Relaxed structures: Pt2GeSi

In Pt2GeSi, a fraction x of the Pt atoms was replaced by Pd. Every composition used one cell of 8 atoms with 4 of these sites, and the atoms and the lattice relaxed.

PdPt3Ge2Si2 (Pm), relaxed in PBEsol (VASP):
{"group": "Pm", "cell": {"a": 5.653, "b": 3.626, "c": 6.043, "beta": 90.27}, "sites": [["Ge", "1b", 0.3213, 0.5, 0.1653], ["Ge", "1b", 0.8168, 0.5, 0.8364], ["Pd", "1b", 0.499, 0.5, 0.5521], ["Pt", "1a", 0.4963, 0, 0.9305], ["Pt", "1a", 0.9988, 0, 0.0656], ["Pt", "1b", 0.9998, 0.5, 0.4497], ["Si", "1a", 0.1799, 0, 0.6657], ["Si", "1a", 0.6882, 0, 0.3347]]}

PdPtGeSi (Pm), relaxed in PBEsol (VASP):
{"group": "Pm", "cell": {"a": 5.637, "b": 3.594, "c": 6.072, "beta": 90.42}, "sites": [["Ge", "1b", 0.3214, 0.5, 0.167], ["Ge", "1b", 0.8169, 0.5, 0.8346], ["Pd", "1a", 0.0012, 0, 0.0649], ["Pd", "1b", 0.4959, 0.5, 0.5545], ["Pt", "1a", 0.4986, 0, 0.9345], ["Pt", "1b", 0.9965, 0.5, 0.4456], ["Si", "1a", 0.1815, 0, 0.6659], ["Si", "1a", 0.6879, 0, 0.3329]]}
